Relaxed structures: Nb2MoReS8

In Nb2MoReS8, every S atom was replaced by Se or Te. Each began in the structure of Nb2MoReS8, and the atoms and the lattice relaxed within its symmetry.

Nb2MoReS8 (P3m1), spin-polarized, unstable to distortion according to a learned potential, relaxed in rVV10:
{"group": "P3m1", "cell": {"a": 3.318, "c": 24.3}, "sites": [["Mo", "1a", 0, 0, 0.3724], ["Nb", "1a", 0, 0, 0.8782], ["Nb", "1b", "1/3", "2/3", 0.6248], ["Re", "1b", "1/3", "2/3", 0.1244], ["S", "1a", 0, 0, 0.0633], ["S", "1a", 0, 0, 0.1851], ["S", "1a", 0, 0, 0.5591], ["S", "1a", 0, 0, 0.6902], ["S", "1b", "1/3", "2/3", 0.309], ["S", "1b", "1/3", "2/3", 0.4361], ["S", "1b", "1/3", "2/3", 0.8131], ["S", "1b", "1/3", "2/3", 0.9441]]}

Nb2MoReSe8 (P3m1), unstable to distortion according to a learned potential, relaxed in rVV10:
{"group": "P3m1", "cell": {"a": 3.456, "c": 25.695}, "sites": [["Mo", "1a", 0, 0, 0.3724], ["Nb", "1a", 0, 0, 0.8784], ["Nb", "1b", "1/3", "2/3", 0.6244], ["Re", "1b", "1/3", "2/3", 0.1247], ["Se", "1a", 0, 0, 0.0624], ["Se", "1a", 0, 0, 0.1863], ["Se", "1a", 0, 0, 0.5578], ["Se", "1a", 0, 0, 0.6909], ["Se", "1b", "1/3", "2/3", 0.3082], ["Se", "1b", "1/3", "2/3", 0.437], ["Se", "1b", "1/3", "2/3", 0.8122], ["Se", "1b", "1/3", "2/3", 0.9452]]}

Nb2MoReTe8 (P3m1), spin-polarized, unstable to distortion according to a learned potential, relaxed in rVV10:
{"group": "P3m1", "cell": {"a": 3.695, "c": 27.864}, "sites": [["Mo", "1a", 0, 0, 0.3724], ["Nb", "1a", 0, 0, 0.8784], ["Nb", "1b", "1/3", "2/3", 0.624], ["Re", "1b", "1/3", "2/3", 0.1252], ["Te", "1a", 0, 0, 0.0634], ["Te", "1a", 0, 0, 0.1863], ["Te", "1a", 0, 0, 0.557], ["Te", "1a", 0, 0, 0.691], ["Te", "1b", "1/3", "2/3", 0.3084], ["Te", "1b", "1/3", "2/3", 0.4369], ["Te", "1b", "1/3", "2/3", 0.8116], ["Te", "1b", "1/3", "2/3", 0.9455]]}

Nb2MoReSe8 (P3m1), held on the lattice of Nb2MoReS8, spin-polarized, relaxed in r2SCAN+rVV10:
{"group": "P3m1", "cell": {"a": 3.275, "c": 24.309}, "sites": [["Mo", "1a", 0, 0, 0.3725], ["Nb", "1a", 0, 0, 0.8778], ["Nb", "1b", "1/3", "2/3", 0.6243], ["Re", "1b", "1/3", "2/3", 0.1253], ["Se", "1a", 0, 0, 0.0584], ["Se", "1a", 0, 0, 0.1915], ["Se", "1a", 0, 0, 0.5538], ["Se", "1a", 0, 0, 0.6946], ["Se", "1b", "1/3", "2/3", 0.3049], ["Se", "1b", "1/3", "2/3", 0.4406], ["Se", "1b", "1/3", "2/3", 0.8078], ["Se", "1b", "1/3", "2/3", 0.9484]]}

Nb2MoReSe8 (P3m1), held on the lattice of Nb2MoReS8, spin-polarized, relaxed in rVV10:
{"group": "P3m1", "cell": {"a": 3.318, "c": 24.297}, "sites": [["Mo", "1a", 0, 0, 0.3729], ["Nb", "1a", 0, 0, 0.8777], ["Nb", "1b", "1/3", "2/3", 0.6241], ["Re", "1b", "1/3", "2/3", 0.1254], ["Se", "1a", 0, 0, 0.0567], ["Se", "1a", 0, 0, 0.1929], ["Se", "1a", 0, 0, 0.5528], ["Se", "1a", 0, 0, 0.6953], ["Se", "1b", "1/3", "2/3", 0.3042], ["Se", "1b", "1/3", "2/3", 0.442], ["Se", "1b", "1/3", "2/3", 0.8067], ["Se", "1b", "1/3", "2/3", 0.9493]]}
